Relaxed structures: Fe2Si

The amount of Sb in Fe2Si was varied, by putting it in place of one Si atom in cells of 36, 18 and 12 atoms. In each cell the atoms and the lattice relaxed.

Fe2Si (P-3m1), spin-polarized, relaxed in r2SCAN (our DFT code) (doubtful):
{"group": "P-3m1", "cell": {"a": 3.904, "c": 4.821}, "sites": [["Fe", "1a", 0, 0, 0], ["Fe", "1b", 0, 0, 0.5], ["Fe", "2d", "1/3", "2/3", 0.8207], ["Si", "2d", "1/3", "2/3", 0.3184]]}

Fe2Si (P-3m1), spin-polarized, relaxed in WC (GPAW):
{"group": "P-3m1", "cell": {"a": 3.906, "c": 4.805}, "sites": [["Fe", "1a", 0, 0, 0], ["Fe", "1b", 0, 0, 0.5], ["Fe", "2d", "1/3", "2/3", 0.8222], ["Si", "2d", "1/3", "2/3", 0.3195]]}

Fe2Si (P-3m1), spin-polarized, relaxed in HSE06 (our DFT code) (doubtful):
{"group": "P-3m1", "cell": {"a": 4.026, "c": 5.041}, "sites": [["Fe", "1a", 0, 0, 0], ["Fe", "1b", 0, 0, 0.5], ["Fe", "2d", "1/3", "2/3", 0.8035], ["Si", "2d", "1/3", "2/3", 0.297]]}

Sb substituting for Si in Fe2Si (P-3m1), 8.33% Sb, spin-polarized, relaxed in r2SCAN (our DFT code) (doubtful):
{"group": "P31m", "cell": {"a": 6.824, "c": 9.758}, "sites": [["Fe", "1a", 0, 0, 0.3994], ["Fe", "1a", 0, 0, 0.9157], ["Fe", "2b", "1/3", "2/3", 0.4085], ["Fe", "2b", "1/3", "2/3", 0.9126], ["Fe", "3c", 0, 0.3333, 0.0912], ["Fe", "3c", 0, 0.3442, 0.5866], ["Fe", "3c", 0, 0.6574, 0.7529], ["Fe", "3c", 0, 0.6651, 0.2489], ["Fe", "3c", 0, 0.6653, 0.496], ["Fe", "3c", 0, 0.6662, 0.0019], ["Sb", "1a", 0, 0, 0.6574], ["Si", "1a", 0, 0, 0.158], ["Si", "2b", "1/3", "2/3", 0.1585], ["Si", "2b", "1/3", "2/3", 0.6582], ["Si", "3c", 0, 0.3346, 0.3395], ["Si", "3c", 0, 0.3364, 0.8476]]}

Sb substituting for Si in Fe2Si (P-3m1), 8.33% Sb, spin-polarized, relaxed in PBEsol (our DFT code):
{"group": "P31m", "cell": {"a": 6.776, "c": 9.647}, "sites": [["Fe", "1a", 0, 0, 0.3992], ["Fe", "1a", 0, 0, 0.9175], ["Fe", "2b", "1/3", "2/3", 0.4101], ["Fe", "2b", "1/3", "2/3", 0.9143], ["Fe", "3c", 0, 0.3335, 0.0901], ["Fe", "3c", 0, 0.3448, 0.5848], ["Fe", "3c", 0, 0.658, 0.7533], ["Fe", "3c", 0, 0.6656, 0.249], ["Fe", "3c", 0, 0.6657, 0.496], ["Fe", "3c", 0, 0.6662, 0.0017], ["Sb", "1a", 0, 0, 0.6578], ["Si", "1a", 0, 0, 0.159], ["Si", "2b", "1/3", "2/3", 0.1603], ["Si", "2b", "1/3", "2/3", 0.6605], ["Si", "3c", 0, 0.3349, 0.3381], ["Si", "3c", 0, 0.3364, 0.8457]]}

Sb substituting for Si in Fe2Si (P-3m1), 16.7% Sb, spin-polarized, relaxed in r2SCAN (our DFT code):
18
Lattice="2.0245 -3.5066 4.9787 2.0245 3.5066 4.9787 -4.049 0 4.9787" pbc="T T T"
Fe -0.022 -0.12 2.468
Fe -0.008 0.007 4.997
Fe 2.022 3.496 4.997
Fe 2.025 -1.169 5.857
Fe -2.025 -1.169 5.961
Fe 0 2.338 6.121
Si 0.013 -2.298 6.428
Si 2.052 1.137 6.428
Si -2.066 1.16 6.428
Fe -0.093 0.079 7.447
Si -2.025 -1.169 8.436
Sb 2.025 -1.169 8.445
Si 0 2.338 8.561
Fe -0.098 -2.378 8.987
Fe -1.94 1.104 8.987
Fe 2.039 1.274 8.987
Fe 0.01 0.003 9.976
Fe 0.115 0.041 12.426

Sb substituting for Si in Fe2Si (P-3m1), 16.7% Sb, spin-polarized, relaxed in PBEsol (our DFT code):
18
Lattice="1.9712 -3.4143 4.8616 1.9712 3.4143 4.8616 -3.9425 0 4.8616" pbc="T T T"
Fe 0.005 0.002 0.022
Fe 0.012 -0.055 2.409
Fe -0.001 -0.005 4.884
Fe -1.971 -1.138 5.705
Fe 1.971 -1.138 5.668
Fe 0 2.276 5.829
Si -0.021 -2.275 6.382
Si -1.962 1.119 6.382
Si 1.983 1.156 6.382
Fe -0.053 0.017 7.271
Si -1.971 -1.138 8.145
Sb 1.971 -1.138 8.19
Si 0 2.276 8.187
Fe -0.069 -2.313 8.88
Fe -1.905 1.097 8.88
Fe 1.974 1.216 8.88
Fe -0.004 0.004 9.745
Fe 0.041 0.038 12.132

Sb substituting for Si in Fe2Si (P-3m1), 25% Sb, spin-polarized, relaxed in r2SCAN (our DFT code):
12
Lattice="2.0099 3.4813 0 -4.0199 0 0 0 0 10.501" pbc="T T T"
Fe 0 2.321 0.921
Si -2.01 1.16 1.217
Fe 0 0 2.302
Sb 0 2.321 3.692
Fe -2.01 1.16 4.661
Fe 0 0 5.46
Fe 0 2.321 6.473
Si -2.01 1.16 6.951
Fe 0 0 7.883
Si 0 2.321 8.937
Fe -2.01 1.16 9.397
Fe 0 0 10.362

Sb substituting for Si in Fe2Si (P-3m1), 25% Sb, spin-polarized, relaxed in PBEsol (our DFT code):
12
Lattice="1.972 3.4156 0 -3.944 0 0 0 0 10.0157" pbc="T T T"
Fe 0 2.277 0.733
Si -1.972 1.139 1.335
Fe 0 0 2.329
Sb 0 2.277 3.423
Fe -1.972 1.139 4.411
Fe 0 0 5.148
Fe 0 2.277 6.07
Si -1.972 1.139 6.707
Fe 0 0 7.544
Si 0 2.277 8.405
Fe -1.972 1.139 9.051
Fe 0 0 9.946

Sb substituting for Si in Fe2Si (P-3m1), 25% Sb, spin-polarized, relaxed in WC (GPAW):
12
Lattice="1.9821 3.4331 0 -3.9642 0 0 0 0 10.0758" pbc="T T T"
Fe 0 2.289 0.737
Si -1.982 1.144 1.34
Fe 0 0 2.345
Sb 0 2.289 3.446
Fe -1.982 1.144 4.438
Fe 0 0 5.176
Fe 0 2.289 6.111
Si -1.982 1.144 6.743
Fe 0 0 7.589
Si 0 2.289 8.459
Fe -1.982 1.144 9.1
Fe 0 0 10.007

Sb substituting for Si in Fe2Si (P-3m1), 25% Sb, spin-polarized, relaxed in HSE06 (our DFT code) (doubtful):
12
Lattice="2.0474 3.5462 0 -4.0948 0 0 0 0 11.1863" pbc="T T T"
Fe 0 2.364 0.99
Si -2.047 1.182 1.137
Fe 0 0 2.201
Sb 0 2.364 3.884
Fe -2.047 1.182 5.083
Fe 0 0 6.04
Fe 0 2.364 6.856
Si -2.047 1.182 7.457
Fe 0 0 8.512
Si 0 2.364 9.624
Fe -2.047 1.182 9.971
Fe 0 0 10.955
